Relaxed structures: SnGe

Films of SnGe with (110) faces were cut to different thicknesses. Hydrogen caps every broken bond. The in-plane lattice was held at the bulk's, and all atoms relaxed.

The (110) surface of SnGe (F-43m), 4.4 Å film, hydrogen-capped, relaxed in PBE (GPAW):
8
Lattice="4.3881 0 0 0 6.2056 0 0 0 18.0535" pbc="T T F"
H 2.194 4.063 6.532
H 0 0.686 6.72
Ge 0 1.59 8.002
Sn 2.194 3.079 7.962
Ge 2.194 4.693 10.051
Sn 0 6.182 10.091
H 2.194 3.789 11.333
H 0 0.96 11.522

The (110) surface of SnGe (F-43m), 6.6 Å film, hydrogen-capped, relaxed in PBE (GPAW):
10
Lattice="4.3881 0 0 0 6.2056 0 0 0 20.2492" pbc="T T F"
H 2.194 4.079 6.555
H 0 0.687 6.71
Ge 0 1.581 8.002
Sn 2.194 3.081 7.979
Ge 2.194 4.652 10.125
Sn 0 6.188 10.125
Ge 0 1.581 12.247
Sn 2.194 3.081 12.27
H 0 0.687 13.539
H 2.194 4.079 13.694

The (110) surface of SnGe (F-43m), 8.8 Å film, hydrogen-capped, relaxed in PBE (GPAW):
12
Lattice="4.3881 0 0 0 6.2056 0 0 0 22.4449" pbc="T T F"
H 2.194 4.077 6.551
H 0 0.685 6.719
Ge 0 1.584 8.008
Sn 2.194 3.083 7.98
Ge 2.194 4.652 10.132
Sn 0 6.197 10.14
Ge 0 1.549 12.313
Sn 2.194 3.094 12.305
Ge 2.194 4.687 14.437
Sn 0 6.186 14.465
H 2.194 3.788 15.726
H 0 0.974 15.894

The (110) surface of SnGe (F-43m), 11.0 Å film, hydrogen-capped, relaxed in PBE (GPAW):
14
Lattice="4.3881 0 0 0 6.2056 0 0 0 24.6406" pbc="T T F"
H 2.194 4.08 6.557
H 0 0.686 6.717
Ge 0 1.584 8.007
Sn 2.194 3.083 7.984
Ge 2.194 4.652 10.138
Sn 0 6.196 10.142
Ge 0 1.547 12.32
Sn 2.194 3.098 12.32
Ge 2.194 4.652 14.502
Sn 0 6.196 14.499
Ge 0 1.584 16.633
Sn 2.194 3.083 16.657
H 0 0.686 17.924
H 2.194 4.08 18.084
